Relaxed structures: Nb6WCN6

The amount of Ta in Nb6WCN6 was varied, by putting it in place of one Nb atom (site 2 of 6) in cells of 42 and 14 atoms. In each cell the atoms and the lattice relaxed.

Nb6WCN6 (P3m1), relaxed in PBEsol (our DFT code):
{"group": "P3m1", "cell": {"a": 2.93, "c": 19.988}, "sites": [["C", "1a", 0, 0, 0.4241], ["N", "1a", 0, 0, 0.0004], ["N", "1a", 0, 0, 0.1436], ["N", "1a", 0, 0, 0.2875], ["N", "1a", 0, 0, 0.5721], ["N", "1a", 0, 0, 0.7145], ["N", "1a", 0, 0, 0.8573], ["Nb", "1b", "1/3", "2/3", 0.0718], ["Nb", "1b", "1/3", "2/3", 0.2148], ["Nb", "1b", "1/3", "2/3", 0.4994], ["Nb", "1b", "1/3", "2/3", 0.6428], ["Nb", "1b", "1/3", "2/3", 0.7857], ["Nb", "1b", "1/3", "2/3", 0.9287], ["W", "1b", "1/3", "2/3", 0.3572]]}

Nb6WCN6 (P3m1), relaxed in LDA (GPAW):
{"group": "P3m1", "cell": {"a": 2.906, "c": 19.804}, "sites": [["C", "1a", 0, 0, 0.4243], ["N", "1a", 0, 0, 0.0004], ["N", "1a", 0, 0, 0.1434], ["N", "1a", 0, 0, 0.2873], ["N", "1a", 0, 0, 0.5722], ["N", "1a", 0, 0, 0.7145], ["N", "1a", 0, 0, 0.8573], ["Nb", "1b", "1/3", "2/3", 0.0717], ["Nb", "1b", "1/3", "2/3", 0.2147], ["Nb", "1b", "1/3", "2/3", 0.4996], ["Nb", "1b", "1/3", "2/3", 0.6429], ["Nb", "1b", "1/3", "2/3", 0.7858], ["Nb", "1b", "1/3", "2/3", 0.9287], ["W", "1b", "1/3", "2/3", 0.3571]]}

Nb6WCN6 (P3m1), relaxed in r2SCAN+SOC (our DFT code):
{"group": "P3m1", "cell": {"a": 2.947, "c": 20.119}, "sites": [["C", "1a", 0, 0, 0.4235], ["N", "1a", 0, 0, 0.0006], ["N", "1a", 0, 0, 0.1437], ["N", "1a", 0, 0, 0.2876], ["N", "1a", 0, 0, 0.5721], ["N", "1a", 0, 0, 0.7146], ["N", "1a", 0, 0, 0.8575], ["Nb", "1b", "1/3", "2/3", 0.0718], ["Nb", "1b", "1/3", "2/3", 0.2149], ["Nb", "1b", "1/3", "2/3", 0.4992], ["Nb", "1b", "1/3", "2/3", 0.6427], ["Nb", "1b", "1/3", "2/3", 0.7857], ["Nb", "1b", "1/3", "2/3", 0.9288], ["W", "1b", "1/3", "2/3", 0.3573]]}

Nb6WCN6 (P3m1), relaxed in HSE06 (our DFT code):
{"group": "P3m1", "cell": {"a": 2.929, "c": 20.009}, "sites": [["C", "1a", 0, 0, 0.4234], ["N", "1a", 0, 0, 0.0006], ["N", "1a", 0, 0, 0.1436], ["N", "1a", 0, 0, 0.2873], ["N", "1a", 0, 0, 0.5722], ["N", "1a", 0, 0, 0.7148], ["N", "1a", 0, 0, 0.8577], ["Nb", "1b", "1/3", "2/3", 0.0717], ["Nb", "1b", "1/3", "2/3", 0.2147], ["Nb", "1b", "1/3", "2/3", 0.4994], ["Nb", "1b", "1/3", "2/3", 0.6429], ["Nb", "1b", "1/3", "2/3", 0.7858], ["Nb", "1b", "1/3", "2/3", 0.9288], ["W", "1b", "1/3", "2/3", 0.3571]]}

Ta substituting for Nb (site 2 of 6) in Nb6WCN6 (P3m1), 5.56% Ta, relaxed in r2SCAN (our DFT code):
{"group": "P31m", "cell": {"a": 5.104, "c": 20.123}, "sites": [["C", "3c", 0, 0.6664, 0.4234], ["N", "3c", 0, 0.6665, 0.0006], ["N", "3c", 0, 0.6666, 0.5721], ["N", "3c", 0, 0.6666, 0.8575], ["N", "3c", 0, 0.6667, 0.7146], ["N", "3c", 0, 0.6696, 0.2873], ["N", "3c", 0, 0.6698, 0.144], ["Nb", "1a", 0, 0, 0.0716], ["Nb", "1a", 0, 0, 0.4993], ["Nb", "1a", 0, 0, 0.6427], ["Nb", "1a", 0, 0, 0.7857], ["Nb", "1a", 0, 0, 0.9287], ["Nb", "2b", "1/3", "2/3", 0.0719], ["Nb", "2b", "1/3", "2/3", 0.2149], ["Nb", "2b", "1/3", "2/3", 0.4992], ["Nb", "2b", "1/3", "2/3", 0.6427], ["Nb", "2b", "1/3", "2/3", 0.7857], ["Nb", "2b", "1/3", "2/3", 0.9288], ["Ta", "1a", 0, 0, 0.2148], ["W", "1a", 0, 0, 0.3575], ["W", "2b", "1/3", "2/3", 0.3572]]}

Ta substituting for Nb (site 2 of 6) in Nb6WCN6 (P3m1), 5.56% Ta, relaxed in PBEsol (our DFT code):
{"group": "P31m", "cell": {"a": 5.074, "c": 19.989}, "sites": [["C", "3c", 0, 0.6664, 0.4241], ["N", "3c", 0, 0.6664, 0.0004], ["N", "3c", 0, 0.6666, 0.5721], ["N", "3c", 0, 0.6666, 0.8573], ["N", "3c", 0, 0.6667, 0.7145], ["N", "3c", 0, 0.6691, 0.2873], ["N", "3c", 0, 0.6692, 0.1438], ["Nb", "1a", 0, 0, 0.0715], ["Nb", "1a", 0, 0, 0.4995], ["Nb", "1a", 0, 0, 0.6428], ["Nb", "1a", 0, 0, 0.7857], ["Nb", "1a", 0, 0, 0.9287], ["Nb", "2b", "1/3", "2/3", 0.0718], ["Nb", "2b", "1/3", "2/3", 0.2149], ["Nb", "2b", "1/3", "2/3", 0.4995], ["Nb", "2b", "1/3", "2/3", 0.6428], ["Nb", "2b", "1/3", "2/3", 0.7857], ["Nb", "2b", "1/3", "2/3", 0.9287], ["Ta", "1a", 0, 0, 0.2147], ["W", "1a", 0, 0, 0.3575], ["W", "2b", "1/3", "2/3", 0.3572]]}

Ta substituting for Nb (site 2 of 6) in Nb6WCN6 (P3m1), 5.56% Ta, relaxed in r2SCAN+SOC (our DFT code):
{"group": "P31m", "cell": {"a": 5.103, "c": 20.122}, "sites": [["C", "3c", 0, 0.6664, 0.4234], ["N", "3c", 0, 0.6665, 0.0006], ["N", "3c", 0, 0.6666, 0.5721], ["N", "3c", 0, 0.6666, 0.8575], ["N", "3c", 0, 0.6667, 0.7146], ["N", "3c", 0, 0.6696, 0.2873], ["N", "3c", 0, 0.6698, 0.1441], ["Nb", "1a", 0, 0, 0.0716], ["Nb", "1a", 0, 0, 0.4993], ["Nb", "1a", 0, 0, 0.6427], ["Nb", "1a", 0, 0, 0.7857], ["Nb", "1a", 0, 0, 0.9287], ["Nb", "2b", "1/3", "2/3", 0.0719], ["Nb", "2b", "1/3", "2/3", 0.2149], ["Nb", "2b", "1/3", "2/3", 0.4992], ["Nb", "2b", "1/3", "2/3", 0.6427], ["Nb", "2b", "1/3", "2/3", 0.7857], ["Nb", "2b", "1/3", "2/3", 0.9288], ["Ta", "1a", 0, 0, 0.2148], ["W", "1a", 0, 0, 0.3575], ["W", "2b", "1/3", "2/3", 0.3572]]}

Ta substituting for Nb (site 2 of 6) in Nb6WCN6 (P3m1), 5.56% Ta, relaxed in HSE06 (our DFT code):
{"group": "P31m", "cell": {"a": 5.073, "c": 20.015}, "sites": [["C", "3c", 0, 0.6664, 0.4234], ["N", "3c", 0, 0.6665, 0.0006], ["N", "3c", 0, 0.6666, 0.8577], ["N", "3c", 0, 0.6666, 0.5722], ["N", "3c", 0, 0.6667, 0.7148], ["N", "3c", 0, 0.6691, 0.2871], ["N", "3c", 0, 0.6692, 0.1437], ["Nb", "1a", 0, 0, 0.0714], ["Nb", "1a", 0, 0, 0.4996], ["Nb", "1a", 0, 0, 0.6429], ["Nb", "1a", 0, 0, 0.7858], ["Nb", "1a", 0, 0, 0.9287], ["Nb", "2b", "1/3", "2/3", 0.0718], ["Nb", "2b", "1/3", "2/3", 0.2147], ["Nb", "2b", "1/3", "2/3", 0.4995], ["Nb", "2b", "1/3", "2/3", 0.6429], ["Nb", "2b", "1/3", "2/3", 0.7858], ["Nb", "2b", "1/3", "2/3", 0.9287], ["Ta", "1a", 0, 0, 0.2146], ["W", "1a", 0, 0, 0.3574], ["W", "2b", "1/3", "2/3", 0.3571]]}

Ta substituting for Nb (site 2 of 6) in Nb6WCN6 (P3m1), 16.7% Ta, relaxed in r2SCAN (our DFT code):
14
Lattice="2.9451 0 0 -1.4725 2.5505 0 0 0 20.1278" pbc="T T T"
N 1.473 0.85 0.013
Nb 0 0 1.444
N 1.473 0.85 2.909
Ta 0 0 4.325
N 1.473 0.85 5.774
W 0 0 7.192
C 1.473 0.85 8.521
Nb 0 0 10.05
N 1.473 0.85 11.515
Nb 0 0 12.937
N 1.473 0.85 14.383
Nb 0 0 15.814
N 1.473 0.85 17.259
Nb 0 0 18.693

Ta substituting for Nb (site 2 of 6) in Nb6WCN6 (P3m1), 16.7% Ta, relaxed in PBEsol (our DFT code):
14
Lattice="2.9288 0 0 -1.4644 2.5364 0 0 0 19.9999" pbc="T T T"
N 1.464 0.845 0.008
Nb 0 0 1.432
N 1.464 0.845 2.883
Ta 0 0 4.296
N 1.464 0.845 5.739
W 0 0 7.147
C 1.464 0.845 8.482
Nb 0 0 9.991
N 1.464 0.845 11.443
Nb 0 0 12.857
N 1.464 0.845 14.29
Nb 0 0 15.714
N 1.464 0.845 17.146
Nb 0 0 18.572

Ta substituting for Nb (site 2 of 6) in Nb6WCN6 (P3m1), 16.7% Ta, relaxed in LDA (GPAW):
14
Lattice="2.9058 0 0 -1.4529 2.5165 0 0 0 19.8216" pbc="T T T"
N 1.453 0.839 0.005
Nb 0 0 1.416
N 1.453 0.839 2.849
Ta 0 0 4.255
N 1.453 0.839 5.688
W 0 0 7.084
C 1.453 0.839 8.412
Nb 0 0 9.907
N 1.453 0.839 11.344
Nb 0 0 12.744
N 1.453 0.839 14.163
Nb 0 0 15.574
N 1.453 0.839 16.992
Nb 0 0 18.405

Ta substituting for Nb (site 2 of 6) in Nb6WCN6 (P3m1), 16.7% Ta, relaxed in r2SCAN+SOC (our DFT code):
14
Lattice="2.9447 0 0 -1.4724 2.5502 0 0 0 20.1263" pbc="T T T"
N 1.472 0.85 0.014
Nb 0 0 1.445
N 1.472 0.85 2.91
Ta 0 0 4.325
N 1.472 0.85 5.772
W 0 0 7.191
C 1.472 0.85 8.519
Nb 0 0 10.048
N 1.472 0.85 11.513
Nb 0 0 12.936
N 1.472 0.85 14.382
Nb 0 0 15.813
N 1.472 0.85 17.259
Nb 0 0 18.692

Ta substituting for Nb (site 2 of 6) in Nb6WCN6 (P3m1), 16.7% Ta, relaxed in HSE06 (our DFT code):
14
Lattice="2.9285 0 0 -1.4643 2.5362 0 0 0 20.0276" pbc="T T T"
N 1.464 0.845 0.01
Nb 0 0 1.431
N 1.464 0.845 2.882
Ta 0 0 4.299
N 1.464 0.845 5.747
W 0 0 7.156
C 1.464 0.845 8.48
Nb 0 0 10.006
N 1.464 0.845 11.461
Nb 0 0 12.877
N 1.464 0.845 14.317
Nb 0 0 15.737
N 1.464 0.845 17.177
Nb 0 0 18.598
